Relaxed structures: CdAl2SnO6

In CdAl2SnO6, one Cd atom in 7 was replaced by Na, In or Tl. All runs used one cell of 70 atoms, in which the atoms and the lattice relaxed.

CdAl2SnO6 (R3), relaxed in r2SCAN:
{"group": "R3", "cell": {"a": 5.141, "c": 13.444}, "sites": [["Al", "3a", 0, 0, 0.2156], ["Al", "3a", 0, 0, 0.7176], ["Cd", "3a", 0, 0, 0.9844], ["O", "9b", 0.0448, 0.7081, 0.7906], ["O", "9b", 0.0878, 0.348, 0.2859], ["Sn", "3a", 0, 0, 0.5068]]}

CdAl2SnO6 (R3), relaxed in PBEsol:
{"group": "R3", "cell": {"a": 5.146, "c": 13.449}, "sites": [["Al", "3a", 0, 0, 0.2825], ["Al", "3a", 0, 0, 0.7848], ["Cd", "3a", 0, 0, 0.016], ["O", "9b", 0.0044, 0.6248, 0.5426], ["O", "9b", 0.0146, 0.4195, 0.0471], ["Sn", "3a", 0, 0, 0.4936]]}

CdAl2SnO6 (R3), relaxed in r2SCAN+D3(BJ)-ATM:
{"group": "R3", "cell": {"a": 5.132, "c": 13.4}, "sites": [["Al", "3a", 0, 0, 0.2155], ["Al", "3a", 0, 0, 0.7175], ["Cd", "3a", 0, 0, 0.984], ["O", "9b", 0.0454, 0.7085, 0.7907], ["O", "9b", 0.0879, 0.3478, 0.2861], ["Sn", "3a", 0, 0, 0.5065]]}

Na substituting for Cd in CdAl2SnO6 (R3), 1 in 7, spin-polarized, relaxed in r2SCAN:
{"group": "R3", "cell": {"a": 13.585, "c": 13.441}, "sites": [["Al", "3a", 0, 0, 0.2818], ["Al", "3a", 0, 0, 0.7873], ["Al", "9b", 0.0458, 0.234, 0.9498], ["Al", "9b", 0.048, 0.2382, 0.4519], ["Al", "9b", 0.1429, 0.7146, 0.2825], ["Al", "9b", 0.1449, 0.7149, 0.7832], ["Cd", "9b", 0.0478, 0.2387, 0.6827], ["Cd", "9b", 0.1431, 0.7153, 0.0136], ["Na", "3a", 0, 0, 0.0111], ["O", "9b", 0.0075, 0.655, 0.8759], ["O", "9b", 0.021, 0.5389, 0.0477], ["O", "9b", 0.0285, 0.8968, 0.2102], ["O", "9b", 0.0341, 0.3412, 0.0477], ["O", "9b", 0.0411, 0.5987, 0.3803], ["O", "9b", 0.0551, 0.8935, 0.543], ["O", "9b", 0.0594, 0.9238, 0.8747], ["O", "9b", 0.0814, 0.5781, 0.714], ["O", "9b", 0.1157, 0.0143, 0.3812], ["O", "9b", 0.1246, 0.3733, 0.5427], ["O", "9b", 0.1368, 0.0747, 0.7138], ["O", "9b", 0.1497, 0.3683, 0.8772], ["O", "9b", 0.1539, 0.3993, 0.2097], ["O", "9b", 0.1785, 0.0537, 0.0479], ["Sn", "3a", 0, 0, 0.4937], ["Sn", "9b", 0.0466, 0.2372, 0.1596], ["Sn", "9b", 0.1424, 0.7132, 0.4937]]}

Na substituting for Cd in CdAl2SnO6 (R3), 1 in 7, spin-polarized, relaxed in PBEsol:
{"group": "R3", "cell": {"a": 13.599, "c": 13.452}, "sites": [["Al", "3a", 0, 0, 0.2126], ["Al", "3a", 0, 0, 0.7178], ["Al", "9b", 0.048, 0.8096, 0.384], ["Al", "9b", 0.0484, 0.8115, 0.8832], ["Al", "9b", 0.1432, 0.4284, 0.2146], ["Al", "9b", 0.1449, 0.4325, 0.7167], ["Cd", "9b", 0.0486, 0.8097, 0.653], ["Cd", "9b", 0.1424, 0.4279, 0.9839], ["Na", "3a", 0, 0, 0.9879], ["O", "9b", 0.0078, 0.3668, 0.2861], ["O", "9b", 0.0151, 0.1161, 0.6191], ["O", "9b", 0.0196, 0.6783, 0.4576], ["O", "9b", 0.0349, 0.4835, 0.4559], ["O", "9b", 0.0396, 0.4576, 0.7907], ["O", "9b", 0.0537, 0.1783, 0.9523], ["O", "9b", 0.0629, 0.9259, 0.2865], ["O", "9b", 0.0664, 0.4872, 0.1237], ["O", "9b", 0.1098, 0.735, 0.9535], ["O", "9b", 0.1317, 0.1035, 0.7899], ["O", "9b", 0.1352, 0.0759, 0.1252], ["O", "9b", 0.1484, 0.7936, 0.2859], ["O", "9b", 0.1621, 0.1065, 0.457], ["O", "9b", 0.1695, 0.7554, 0.6197], ["Sn", "3a", 0, 0, 0.5058], ["Sn", "9b", 0.0465, 0.8091, 0.1726], ["Sn", "9b", 0.1426, 0.4294, 0.5067]]}

Na substituting for Cd in CdAl2SnO6 (R3), 1 in 7, spin-polarized, relaxed in r2SCAN+D3(BJ)-ATM:
{"group": "R3", "cell": {"a": 13.559, "c": 13.4}, "sites": [["Al", "3a", 0, 0, 0.2127], ["Al", "3a", 0, 0, 0.7181], ["Al", "9b", 0.048, 0.8096, 0.3841], ["Al", "9b", 0.0482, 0.8116, 0.8834], ["Al", "9b", 0.1431, 0.4284, 0.2147], ["Al", "9b", 0.1451, 0.4327, 0.7168], ["Cd", "9b", 0.0485, 0.8097, 0.6527], ["Cd", "9b", 0.1425, 0.4279, 0.9837], ["Na", "3a", 0, 0, 0.9889], ["O", "9b", 0.0078, 0.3676, 0.2859], ["O", "9b", 0.0142, 0.1156, 0.619], ["O", "9b", 0.0194, 0.6785, 0.4576], ["O", "9b", 0.0349, 0.4831, 0.4562], ["O", "9b", 0.0399, 0.4578, 0.7907], ["O", "9b", 0.0538, 0.1784, 0.9523], ["O", "9b", 0.062, 0.9253, 0.2863], ["O", "9b", 0.0661, 0.4873, 0.1237], ["O", "9b", 0.1089, 0.7346, 0.9532], ["O", "9b", 0.1317, 0.1033, 0.7898], ["O", "9b", 0.1355, 0.0761, 0.1253], ["O", "9b", 0.1488, 0.7946, 0.2858], ["O", "9b", 0.1619, 0.1066, 0.457], ["O", "9b", 0.17, 0.7552, 0.6195], ["Sn", "3a", 0, 0, 0.506], ["Sn", "9b", 0.0465, 0.8091, 0.1727], ["Sn", "9b", 0.1427, 0.4295, 0.5068]]}

In substituting for Cd in CdAl2SnO6 (R3), 1 in 7, relaxed in r2SCAN:
{"group": "R3", "cell": {"a": 13.626, "c": 13.427}, "sites": [["Al", "3a", 0, 0, 0.2825], ["Al", "3a", 0, 0, 0.7803], ["Al", "9b", 0.0466, 0.238, 0.4512], ["Al", "9b", 0.0493, 0.2413, 0.9487], ["Al", "9b", 0.142, 0.7132, 0.7853], ["Al", "9b", 0.1432, 0.7144, 0.2826], ["Cd", "9b", 0.0475, 0.2377, 0.6818], ["Cd", "9b", 0.1421, 0.7129, 0.0166], ["In", "3a", 0, 0, 0.0048], ["O", "9b", 0.0075, 0.6534, 0.8758], ["O", "9b", 0.0198, 0.5364, 0.0477], ["O", "9b", 0.0274, 0.8966, 0.2095], ["O", "9b", 0.0328, 0.3374, 0.047], ["O", "9b", 0.041, 0.5983, 0.3813], ["O", "9b", 0.0551, 0.8932, 0.5426], ["O", "9b", 0.0585, 0.926, 0.8789], ["O", "9b", 0.0808, 0.5773, 0.7137], ["O", "9b", 0.1159, 0.0143, 0.3806], ["O", "9b", 0.1218, 0.3732, 0.543], ["O", "9b", 0.1366, 0.0753, 0.7143], ["O", "9b", 0.1514, 0.3696, 0.874], ["O", "9b", 0.155, 0.4011, 0.209], ["O", "9b", 0.1686, 0.0523, 0.0471], ["Sn", "3a", 0, 0, 0.4935], ["Sn", "9b", 0.0485, 0.2381, 0.1616], ["Sn", "9b", 0.1427, 0.7151, 0.495]]}

In substituting for Cd in CdAl2SnO6 (R3), 1 in 7, relaxed in PBEsol:
{"group": "R3", "cell": {"a": 13.639, "c": 13.433}, "sites": [["Al", "3a", 0, 0, 0.2827], ["Al", "3a", 0, 0, 0.7808], ["Al", "9b", 0.0468, 0.2379, 0.4514], ["Al", "9b", 0.0492, 0.2412, 0.9489], ["Al", "9b", 0.142, 0.7133, 0.7855], ["Al", "9b", 0.1431, 0.7143, 0.2828], ["Cd", "9b", 0.0475, 0.2377, 0.6821], ["Cd", "9b", 0.1422, 0.7131, 0.0167], ["In", "3a", 0, 0, 0.0057], ["O", "9b", 0.0079, 0.6537, 0.8759], ["O", "9b", 0.0203, 0.5374, 0.0473], ["O", "9b", 0.027, 0.8963, 0.2091], ["O", "9b", 0.0322, 0.3373, 0.0468], ["O", "9b", 0.0414, 0.5978, 0.381], ["O", "9b", 0.0556, 0.8933, 0.5426], ["O", "9b", 0.0584, 0.9263, 0.8789], ["O", "9b", 0.0802, 0.5772, 0.7133], ["O", "9b", 0.1163, 0.015, 0.3802], ["O", "9b", 0.1215, 0.3727, 0.5429], ["O", "9b", 0.1369, 0.0748, 0.714], ["O", "9b", 0.1517, 0.3696, 0.874], ["O", "9b", 0.155, 0.4016, 0.2091], ["O", "9b", 0.1686, 0.0522, 0.0466], ["Sn", "3a", 0, 0, 0.4939], ["Sn", "9b", 0.0486, 0.2383, 0.1621], ["Sn", "9b", 0.1428, 0.7151, 0.4954]]}

In substituting for Cd in CdAl2SnO6 (R3), 1 in 7, relaxed in r2SCAN+D3(BJ)-ATM:
{"group": "R3", "cell": {"a": 13.601, "c": 13.381}, "sites": [["Al", "3a", 0, 0, 0.2195], ["Al", "3a", 0, 0, 0.7174], ["Al", "9b", 0.0466, 0.8087, 0.8813], ["Al", "9b", 0.0477, 0.8099, 0.384], ["Al", "9b", 0.1414, 0.4254, 0.7179], ["Al", "9b", 0.142, 0.4287, 0.2154], ["Cd", "9b", 0.0463, 0.8088, 0.6496], ["Cd", "9b", 0.1432, 0.429, 0.9844], ["In", "3a", 0, 0, 0.9947], ["O", "9b", 0.0041, 0.3662, 0.2864], ["O", "9b", 0.0141, 0.1159, 0.6196], ["O", "9b", 0.021, 0.6801, 0.4576], ["O", "9b", 0.0361, 0.4848, 0.4594], ["O", "9b", 0.0397, 0.4549, 0.7904], ["O", "9b", 0.0523, 0.1688, 0.9531], ["O", "9b", 0.0611, 0.9246, 0.2859], ["O", "9b", 0.068, 0.4885, 0.1244], ["O", "9b", 0.1092, 0.735, 0.9523], ["O", "9b", 0.1306, 0.1034, 0.7907], ["O", "9b", 0.1324, 0.0737, 0.1212], ["O", "9b", 0.15, 0.7969, 0.2859], ["O", "9b", 0.1622, 0.1069, 0.4575], ["O", "9b", 0.1702, 0.7559, 0.6199], ["Sn", "3a", 0, 0, 0.5062], ["Sn", "9b", 0.0484, 0.8094, 0.1713], ["Sn", "9b", 0.1438, 0.4285, 0.5047]]}

Tl substituting for Cd in CdAl2SnO6 (R3), 1 in 7, spin-polarized, relaxed in r2SCAN:
{"group": "R3", "cell": {"a": 13.635, "c": 13.466}, "sites": [["Al", "3a", 0, 0, 0.2166], ["Al", "3a", 0, 0, 0.7171], ["Al", "9b", 0.0474, 0.8075, 0.8813], ["Al", "9b", 0.0475, 0.8096, 0.3843], ["Al", "9b", 0.1415, 0.4268, 0.7182], ["Al", "9b", 0.1438, 0.4291, 0.2159], ["Cd", "9b", 0.0479, 0.8096, 0.6507], ["Cd", "9b", 0.1426, 0.4278, 0.9842], ["O", "9b", 0.0079, 0.3679, 0.2861], ["O", "9b", 0.0144, 0.1154, 0.6191], ["O", "9b", 0.0183, 0.6778, 0.4575], ["O", "9b", 0.0369, 0.4841, 0.4564], ["O", "9b", 0.0396, 0.4565, 0.7915], ["O", "9b", 0.0571, 0.1847, 0.953], ["O", "9b", 0.0625, 0.9257, 0.2862], ["O", "9b", 0.0669, 0.4881, 0.1239], ["O", "9b", 0.1091, 0.7336, 0.9526], ["O", "9b", 0.1319, 0.1024, 0.7908], ["O", "9b", 0.1371, 0.0766, 0.1256], ["O", "9b", 0.1491, 0.7949, 0.2861], ["O", "9b", 0.1616, 0.1067, 0.4574], ["O", "9b", 0.1708, 0.7557, 0.6189], ["Sn", "3a", 0, 0, 0.5064], ["Sn", "9b", 0.0484, 0.8103, 0.1738], ["Sn", "9b", 0.1418, 0.4272, 0.5064], ["Tl", "3a", 0, 0, 0.9777]]}

Tl substituting for Cd in CdAl2SnO6 (R3), 1 in 7, spin-polarized, relaxed in PBEsol:
{"group": "R3", "cell": {"a": 13.649, "c": 13.469}, "sites": [["Al", "3a", 0, 0, 0.2163], ["Al", "3a", 0, 0, 0.7171], ["Al", "9b", 0.0473, 0.8075, 0.8809], ["Al", "9b", 0.0475, 0.8096, 0.3841], ["Al", "9b", 0.1415, 0.4266, 0.7181], ["Al", "9b", 0.1437, 0.4291, 0.2156], ["Cd", "9b", 0.0478, 0.8095, 0.6503], ["Cd", "9b", 0.1427, 0.4279, 0.984], ["O", "9b", 0.0075, 0.367, 0.2865], ["O", "9b", 0.0151, 0.1159, 0.6196], ["O", "9b", 0.0188, 0.6779, 0.4574], ["O", "9b", 0.037, 0.4847, 0.4566], ["O", "9b", 0.0392, 0.456, 0.7915], ["O", "9b", 0.0567, 0.1833, 0.9533], ["O", "9b", 0.0631, 0.9261, 0.2865], ["O", "9b", 0.0675, 0.4881, 0.124], ["O", "9b", 0.1099, 0.7342, 0.9528], ["O", "9b", 0.1317, 0.1028, 0.7911], ["O", "9b", 0.1363, 0.076, 0.1252], ["O", "9b", 0.1489, 0.7943, 0.2865], ["O", "9b", 0.1621, 0.1066, 0.4574], ["O", "9b", 0.1703, 0.756, 0.6193], ["Sn", "3a", 0, 0, 0.5061], ["Sn", "9b", 0.0485, 0.8103, 0.1733], ["Sn", "9b", 0.1418, 0.4272, 0.5059], ["Tl", "3a", 0, 0, 0.9782]]}

Tl substituting for Cd in CdAl2SnO6 (R3), 1 in 7, spin-polarized, relaxed in r2SCAN+D3(BJ)-ATM:
{"group": "R3", "cell": {"a": 13.611, "c": 13.422}, "sites": [["Al", "3a", 0, 0, 0.283], ["Al", "3a", 0, 0, 0.7834], ["Al", "9b", 0.0479, 0.2375, 0.4509], ["Al", "9b", 0.048, 0.2399, 0.9485], ["Al", "9b", 0.1408, 0.7141, 0.7854], ["Al", "9b", 0.1429, 0.7142, 0.2824], ["Cd", "9b", 0.0482, 0.2389, 0.6828], ["Cd", "9b", 0.1429, 0.7145, 0.0164], ["O", "9b", 0.0072, 0.6554, 0.8758], ["O", "9b", 0.0208, 0.5383, 0.0471], ["O", "9b", 0.0293, 0.8975, 0.2092], ["O", "9b", 0.0347, 0.3413, 0.047], ["O", "9b", 0.0421, 0.5998, 0.3806], ["O", "9b", 0.0551, 0.8932, 0.5426], ["O", "9b", 0.0607, 0.9236, 0.8743], ["O", "9b", 0.0819, 0.5777, 0.7143], ["O", "9b", 0.1154, 0.0143, 0.3808], ["O", "9b", 0.1229, 0.3729, 0.5417], ["O", "9b", 0.1367, 0.0743, 0.7136], ["O", "9b", 0.1509, 0.3701, 0.8768], ["O", "9b", 0.1549, 0.4004, 0.2093], ["O", "9b", 0.1848, 0.0572, 0.0468], ["Sn", "3a", 0, 0, 0.4939], ["Sn", "9b", 0.0479, 0.2394, 0.1606], ["Sn", "9b", 0.1436, 0.7151, 0.4931], ["Tl", "3a", 0, 0, 0.0225]]}
